Relaxed structures: In2Sb2SeTe5

One point defect at a time was put into In2Sb2SeTe5: Te-on-In antisite (6-fold site); Te vacancy (site 3 of 5); In interstitial. The perfect cell has 30 atoms. Its lattice was held, and the atoms relaxed.

In2Sb2SeTe5 (Cm), relaxed in r2SCAN+D3(BJ):
{"group": "Cm", "cell": {"a": 7.316, "b": 4.224, "c": 20.273, "beta": 96.91}, "sites": [["In", "2a", 0.2014, 0, 0.605], ["In", "2a", 0.2976, 0, 0.8924], ["Sb", "2a", 0.1965, 0.5, 0.0891], ["Sb", "2a", 0.3029, 0.5, 0.4084], ["Se", "2a", 0.1106, 0.5, 0.8317], ["Te", "2a", 0.0025, 0.5, 0.5072], ["Te", "2a", 0.1079, 0, 0.3231], ["Te", "2a", 0.3913, 0, 0.174], ["Te", "2a", 0.3927, 0.5, 0.6789], ["Te", "2a", 0.4965, 0.5, 0.9902]]}

In2Sb2SeTe5 (Cm), relaxed in rVV10:
{"group": "Cm", "cell": {"a": 7.514, "b": 4.338, "c": 19.961, "beta": 97.21}, "sites": [["In", "2a", 0.204, 0.5, 0.1123], ["In", "2a", 0.2968, 0.5, 0.3901], ["Sb", "2a", 0.198, 0, 0.5939], ["Sb", "2a", 0.3029, 0, 0.9087], ["Se", "2a", 0.3919, 0, 0.1761], ["Te", "2a", 0.0038, 0, 0.0107], ["Te", "2a", 0.1046, 0, 0.3136], ["Te", "2a", 0.1072, 0.5, 0.8209], ["Te", "2a", 0.3938, 0.5, 0.682], ["Te", "2a", 0.4971, 0, 0.4918]]}

A neutral Te-on-In antisite (6-fold site) in In2Sb2SeTe5 (Cm), 30-atom cell, relaxed in r2SCAN+D3(BJ):
30
Lattice="0 7.3161 0 6.3359 -3.6581 0 -2.112 -1.2194 -20.1262" pbc="T T T"
Te 2.118 -1.216 -19.917
Te -0.005 2.443 -19.905
Te 4.226 2.432 -19.905
In -0.001 0.004 -17.969
In 2.115 3.656 -17.969
In 4.231 0.004 -17.933
Se 4.224 -2.456 -16.706
Se 2.097 1.228 -16.706
Se 0.026 4.892 -16.705
Te 2.091 -1.232 -13.804
Te 0.016 2.428 -13.805
Te 4.222 2.458 -13.805
Te 4.221 -0.002 -12.279
In -0.003 -0.001 -12.112
In 2.11 3.656 -12.112
Te 4.222 -2.47 -10.199
Te 2.084 1.233 -10.199
Te 0.026 4.892 -10.198
Sb 2.101 -1.226 -8.206
Sb 0.007 2.433 -8.206
Sb 4.223 2.448 -8.206
Te -0.003 -0.001 -6.46
Te 4.224 0 -6.505
Te 2.11 3.656 -6.46
Te 4.225 -2.436 -3.496
Te 2.114 1.219 -3.496
Te -0.001 4.877 -3.488
Sb 2.117 -1.216 -1.777
Sb 0 2.437 -1.779
Sb 4.223 2.439 -1.779

A neutral Te-on-In antisite (6-fold site) in In2Sb2SeTe5 (Cm), 30-atom cell, relaxed in rVV10:
30
Lattice="0 7.5137 0 6.5071 -3.7569 0 -2.169 -1.2523 -19.8037" pbc="T T T"
Te 2.175 -1.249 -19.572
Te -0.006 2.509 -19.565
Te 4.339 2.497 -19.565
In 0.001 0.003 -17.591
In 2.172 3.756 -17.591
In 4.344 0.003 -17.536
Se 4.339 -2.555 -16.261
Se 2.126 1.279 -16.261
Se 0.052 5.039 -16.26
Te 2.135 -1.272 -13.748
Te 0.027 2.487 -13.746
Te 4.337 2.537 -13.746
Te 4.335 -0.002 -12.2
In -0.003 -0.001 -12.029
In 2.167 3.755 -12.029
Te 4.336 -2.543 -10.057
Te 2.135 1.27 -10.057
Te 0.034 5.029 -10.055
Sb 2.168 -1.253 -8.035
Sb 0.001 2.505 -8.036
Sb 4.339 2.506 -8.036
Te -0.001 -0.001 -6.273
Te 4.341 0.001 -6.283
Te 2.168 3.756 -6.273
Te 4.337 -2.504 -3.533
Te 2.169 1.251 -3.533
Te -0.001 5.008 -3.527
Sb 2.172 -1.25 -1.787
Sb -0.002 2.501 -1.789
Sb 4.334 2.505 -1.789

A neutral Te vacancy (site 3 of 5) in In2Sb2SeTe5 (Cm), 30-atom cell, relaxed in r2SCAN+D3(BJ):
29
Lattice="0 7.3161 0 6.3359 -3.6581 0 -2.112 -1.2194 -20.1262" pbc="T T T"
Te 2.113 -1.219 -19.888
Te 0.001 2.439 -19.888
In 4.222 -0.213 -17.971
In 0.184 0.106 -17.971
In 1.926 3.763 -17.971
Se 4.222 -2.615 -16.801
Se 2.264 1.307 -16.799
Se -0.154 4.964 -16.801
Te 2.114 -1.22 -13.694
Te 0.001 2.44 -13.694
Te 4.223 2.438 -13.629
In 0.017 0.01 -12.183
In 4.225 -0.02 -12.18
In 2.095 3.669 -12.18
Te 4.227 -2.426 -10.213
Te 2.102 1.214 -10.214
Te 0.013 4.874 -10.213
Sb 2.105 -1.214 -8.229
Sb 0.001 2.43 -8.229
Sb 4.232 2.444 -8.205
Te -0.002 -0.001 -6.504
Te 4.226 0.006 -6.505
Te 2.118 3.657 -6.505
Te 4.167 -2.403 -3.461
Te 2.168 1.252 -3.461
Te 0.002 4.81 -3.461
Sb 1.752 -1.011 -1.772
Sb 0 2.022 -1.772
Sb 4.572 2.64 -1.776

A neutral Te vacancy (site 3 of 5) in In2Sb2SeTe5 (Cm), 30-atom cell, relaxed in rVV10:
29
Lattice="0 7.5137 0 6.5071 -3.7569 0 -2.169 -1.2523 -19.8037" pbc="T T T"
Te 2.166 -1.258 -19.673
Te -0.007 2.505 -19.673
In 4.339 -0.131 -17.536
In 0.11 0.064 -17.541
In 2.056 3.823 -17.536
Se 4.337 -2.607 -16.328
Se 2.258 1.303 -16.334
Se -0.089 5.059 -16.328
Te 2.176 -1.245 -13.636
Te 0.01 2.507 -13.636
Te 4.349 2.511 -13.564
In 0.029 0.016 -12.079
In 4.348 -0.017 -12.085
In 2.159 3.774 -12.085
Te 4.325 -2.494 -10.024
Te 2.166 1.251 -10.024
Te 0.002 4.993 -10.024
Sb 2.172 -1.252 -8.044
Sb 0.002 2.507 -8.044
Sb 4.34 2.506 -8.022
Te 4.335 -0.001 -6.284
Te 2.166 3.755 -6.284
Te -0.005 -0.003 -6.208
Te 4.225 -2.447 -3.573
Te 2.273 1.312 -3.574
Te -0.006 4.882 -3.573
Sb 2.154 -1.247 -1.82
Sb -0.003 2.489 -1.82
Sb 4.347 2.51 -1.823

A neutral In interstitial in In2Sb2SeTe5 (Cm), 30-atom cell, relaxed in r2SCAN+D3(BJ):
31
Lattice="0 7.3161 0 6.3359 -3.6581 0 -2.112 -1.2194 -20.1262" pbc="T T T"
Te 2.107 -1.232 -19.735
Te -0.013 2.441 -19.735
Te 4.228 2.441 -19.737
In -0.004 -0.002 -17.732
In 4.225 -0.003 -17.731
In 2.11 3.661 -17.731
Se 4.222 -2.441 -16.532
Se 2.111 1.219 -16.543
Se -0.003 4.877 -16.532
Te 2.115 -1.217 -13.871
Te 0.004 2.44 -13.871
Te 4.226 2.44 -13.861
In 0.005 0.003 -12.408
In 4.227 -0.003 -12.408
In 2.111 3.662 -12.408
Te 4.228 -2.43 -10.399
Te 2.11 1.218 -10.399
Te 0.009 4.877 -10.399
Sb 4.227 2.44 -8.581
Sb 2.115 -1.216 -8.51
Sb 0.005 2.44 -8.51
Te 0.045 0.026 -6.734
Te 4.228 -0.048 -6.734
Te 2.073 3.686 -6.734
In 4.223 2.438 -5.016
Te 4.219 -2.403 -3.266
Te 2.075 1.198 -3.266
Te 0.029 4.855 -3.266
Sb 2.108 -1.221 -1.501
Sb -0.003 2.436 -1.501
Sb 4.221 2.437 -1.434

A neutral In interstitial in In2Sb2SeTe5 (Cm), 30-atom cell, relaxed in rVV10:
31
Lattice="0 7.5137 0 6.5071 -3.7569 0 -2.169 -1.2523 -19.8037" pbc="T T T"
Te 2.163 -1.247 -19.418
Te 0.002 2.497 -19.418
Te 4.326 2.498 -19.421
In 0.003 0.002 -17.378
In 4.335 0.002 -17.379
In 2.169 3.753 -17.379
Se 4.338 -2.506 -16.154
Se 2.169 1.252 -16.151
Se -0.001 5.01 -16.154
Te 4.342 2.507 -13.763
Te 2.173 -1.25 -13.749
Te 0.004 2.507 -13.749
In -0.003 -0.001 -12.274
In 4.341 0.009 -12.273
In 2.178 3.755 -12.273
Te 4.341 -2.52 -10.243
Te 2.186 1.262 -10.24
Te -0.012 5.02 -10.243
Sb 4.342 2.507 -8.449
Sb 2.174 -1.249 -8.329
Sb 0.006 2.507 -8.329
Te 0.103 0.06 -6.552
Te 4.341 -0.119 -6.547
Te 2.067 3.819 -6.547
In 4.335 2.503 -4.937
Te 4.333 -2.41 -3.296
Te 2.078 1.2 -3.294
Te 0.08 4.957 -3.296
Sb 2.165 -1.255 -1.52
Sb -0.004 2.502 -1.52
Sb 4.335 2.503 -1.409
